Relaxed structures: SnWSe4

In SnWSe4, every Sn atom was replaced by Ge or Pb. Each began in the structure of SnWSe4, and the atoms and the lattice relaxed within its symmetry.

SnWSe4 (P2/m), unstable to distortion according to a learned potential, relaxed in vdW-DF (SIESTA):
{"group": "P2/m", "cell": {"a": 6.278, "b": 3.728, "c": 7.082, "beta": 92.84}, "sites": [["Se", "2m", 0.2428, 0, 0.356], ["Se", "2n", 0.253, 0.5, 0.7937], ["Sn", "1a", 0, 0, 0], ["W", "1f", 0, 0.5, 0.5]]}

GeWSe4 (P2/m), unstable to distortion according to a learned potential, relaxed in vdW-DF (SIESTA):
{"group": "P2/m", "cell": {"a": 6.291, "b": 3.655, "c": 6.793, "beta": 92.02}, "sites": [["Ge", "1a", 0, 0, 0], ["Se", "2m", 0.2428, 0, 0.3441], ["Se", "2n", 0.244, 0.5, 0.807], ["W", "1f", 0, 0.5, 0.5]]}

PbWSe4 (P2/m), unstable to distortion according to a learned potential, relaxed in vdW-DF (SIESTA):
{"group": "P2/m", "cell": {"a": 6.216, "b": 3.68, "c": 7.498, "beta": 95.56}, "sites": [["Pb", "1a", 0, 0, 0], ["Se", "2m", 0.2439, 0, 0.3696], ["Se", "2n", 0.2671, 0.5, 0.7801], ["W", "1f", 0, 0.5, 0.5]]}

GeWSe4 (P2/m), held on the lattice of SnWSe4, relaxed in rev-vdW-DF2 (VASP):
{"group": "P2/m", "cell": {"a": 5.804, "b": 3.585, "c": 6.924, "beta": 93.08}, "sites": [["Ge", "1a", 0, 0, 0], ["Se", "2m", 0.2537, 0, 0.347], ["Se", "2n", 0.2521, 0.5, 0.8067], ["W", "1f", 0, 0.5, 0.5]]}

GeWSe4 (P2/m), held on the lattice of SnWSe4, relaxed in vdW-DF (SIESTA):
{"group": "P2/m", "cell": {"a": 6.279, "b": 3.728, "c": 7.081, "beta": 92.85}, "sites": [["Ge", "1a", 0, 0, 0], ["Se", "2m", 0.2391, 0, 0.3511], ["Se", "2n", 0.2398, 0.5, 0.8022], ["W", "1f", 0, 0.5, 0.5]]}
